Crystal record: Pd5PtGa2 (I4/mmm)

Pd5PtGa2 was modelled from Pt3Ga (P4/mbm) by replacing 83.3% of the Pt by Pd in an ordered pattern.

Method
VASP relaxed the cell in PBE, with PBE PAW potentials (Ga_d, Pd, Pt), a 450 eV cutoff, Gaussian smearing of 0.1 eV. A copy was also relaxed with the machine-learned potential MACE-MPA-0.

Computing times, on virtual CPUs of a shared server
Method | k-points | One run
PBE (VASP) | 9×9×9 | 4.8 min on 1 CPU
MACE-MPA-0 | n/a | under 1 s on 1 CPU
One run is the wall time to compute the 8-atom cell from scratch, at fixed geometry with those k-points, plus any analysis of its bands, orbitals and charges, which differs between methods.

A machine-learned potential finds that this structure, once disturbed, distorts and gains at least 28 meV per atom. The density of states is a broadened average over interpolated bands, and can be 20% or more from the value at the Fermi level itself. The orbitals' densities at the program's own Fermi level add up to more than the PBE density of states. Two such values in three are over 10% too low, and some by half.

Properties
Property | Method and value
Formation energy (eV/atom) | PBE gives −0.443, MACE-MPA-0 gives −0.464
Volume per atom (Å³) | PBE gives 15.12, MACE-MPA-0 gives 15.32
Bulk modulus (GPa) | MACE-MPA-0 gives 145
Density of states within 0.4 eV of E_F (states/eV per atom) | PBE gives 0.74

It has no band gap in PBE, and the states at the Fermi level are mainly Pd d.

Stability
At 0 K, MACE-MPA-0 finds it unstable, with imaginary vibration at the zone centre (down to 46i cm⁻¹).

Structure
The crystal is tetragonal (I4/mmm). Its primitive cell in JSON:
{"lattice_angstrom": [[0.0146, 5.5563, 0.0], [-5.5563, -0.0146, 0.0], [2.7709, -2.7709, 3.9186]], "species": ["Ga", "Ga", "Pd", "Pd", "Pd", "Pd", "Pd", "Pt"], "fractional": [[0.25, 0.75, 0.5], [0.75, 0.25, 0.5], [0.75, 0.75, 0.0], [0.25, 0.25, 0.0], [0.25, 0.75, 0.0], [0.25, 0.25, 0.5], [0.75, 0.75, 0.5], [0.75, 0.25, 0.0]]}